Crystal record: Fe2Ru3Co4Ni (Pm)

This crystal was modelled from Fe5Co4Ni (P4/m; itself made from CoFe by substitution) by replacing 60% of the Fe by Ru in an ordered pattern.

Method
PBEsol: plane-wave DFT (VASP), gave the structure
MACE-MPA-0: machine-learned potential, relaxed for itself
TPSS: meta-GGA DFT (VASP), at the PBEsol geometry

Computing times, on virtual CPUs of a shared AMD EPYC server
Method | k-points | One run
PBEsol (VASP) | 5×5×11 | 4.1 min on 4 CPUs
TPSS (VASP) | 5×5×11 | 16 min on 16 CPUs
TM (VASP) | 5×5×11 | 3.7 min on 16 CPUs
MACE-MPA-0 | n/a | under 1 s on 1 CPU
One run is the wall time to compute the 10-atom cell from scratch, at fixed geometry with those k-points, plus any analysis of its bands, orbitals and charges, which differs between methods.

The density of states is a broadened average over interpolated bands, and can be 20% or more from the value at the Fermi level itself. The spins were started parallel, and another order may lie lower.

Structure
data_Fe2Ru3Co4Ni
_symmetry_space_group_name_H-M 'Pm'
_symmetry_Int_Tables_number 6
_cell_length_a 6.514
_cell_length_b 2.63
_cell_length_c 6.653
_cell_angle_alpha 90
_cell_angle_beta 92.25
_cell_angle_gamma 90
loop_
_atom_site_label
_atom_site_fract_x
_atom_site_fract_y
_atom_site_fract_z
Ru1 0.0773 0 0.3319
Ru2 0.9006 0 0.6911
Ru3 0.7178 0 0.0733
Fe1 0.4571 0 0.4878
Fe2 0.3465 0 0.9133
Co1 0.2123 0.5 0.6444
Co2 0.747 0.5 0.3993
Co3 0.5947 0.5 0.7571
Co4 0.3976 0.5 0.2009
Ni1 0.0491 0.5 0.0009

Stability
At 0 K, MACE-MPA-0 finds no imaginary vibration in a supercell of 40 atoms. In PBEsol it is unstable against its elements.

Properties
Property | PBEsol | MACE-MPA-0 | TPSS
Formation energy (eV/atom) | 0.162 | 0.157 | n/a
Spin moment per atom (μB) | 0.99 | n/a | 1.08
Volume per atom (Å³) | 11.39 | 12.09 | n/a
Bulk modulus (GPa) | n/a | 213 | n/a
Density of states within 0.4 eV of E_F (states/eV per atom) | 1.32 | n/a | 1.23

It has no band gap in PBEsol, and the states at the Fermi level are mainly Co d and Ru d.